Zn2SiO4 (Pbam)

The starting structure is that of Cd2SnO4 (Pbam), with Sn replaced by Si and Cd replaced by Zn.

The geometry is from PBEsol (VASP, 520 eV cutoff) under symmetry constraints. Values from the machine-learned potential SevenNet-0 follow a separate relaxation.

The crystal is orthorhombic (Pbam). Its primitive cell in extended XYZ format, in Å:
14
Lattice="4.9262 0 0 0 9.3682 0 0 0 2.778" pbc="T T T"
O 0.816 7.76 0
O 4.11 1.608 0
O 3.279 6.292 0
O 1.647 3.076 0
O 1.407 5.204 1.389
O 3.52 4.164 1.389
O 1.057 0.52 1.389
O 3.87 8.848 1.389
Si 0 0 0
Si 2.463 4.684 0
Zn 0.154 2.968 1.389
Zn 4.772 6.4 1.389
Zn 2.309 7.652 1.389
Zn 2.617 1.716 1.389

Zn has 5 O at 1.97 to 2.17 Å; Si has 6 O at 1.80 to 1.82 Å.

Property | Method and value
Band gap (eV) | PBEsol gives 2.30
Formation energy (eV/atom) | PBEsol gives −1.984, SevenNet-0 gives −1.877
Volume per atom (Å³) | PBEsol gives 9.16, SevenNet-0 gives 9.52
Mean static permittivity | PBEsol gives 16.3
Bulk modulus (GPa) | PBEsol gives 186, SevenNet-0 gives 153
Harmonic-mean electron mass (m_e) | PBEsol gives 0.276
Harmonic-mean hole mass (m_e) | PBEsol gives 1.16
Mean electronic permittivity | PBEsol gives 4.22
Shear modulus (GPa) | PBEsol gives 72, SevenNet-0 gives 53
Highest TO phonon at Γ (cm⁻¹) | PBEsol gives 793, SevenNet-0 gives 770

In PBEsol the gap is direct; the valence edge is mainly O p; the conduction edge is mainly Zn s and O s. The force field rigid-ion Morse disagrees on the shear modulus, giving 93 GPa.

At 0 K, PBEsol finds no imaginary vibration at the zone centre.

Computing times, on virtual CPUs of a shared server
Method | k-points | One run
PBEsol (VASP) | 5×3×9 | 6.1 min on 1 CPU
SevenNet-0 | n/a | under 1 s on 1 CPU
One run is the wall time to compute the 14-atom cell from scratch, at fixed geometry with those k-points, plus any analysis of its bands, orbitals and charges, which differs between methods.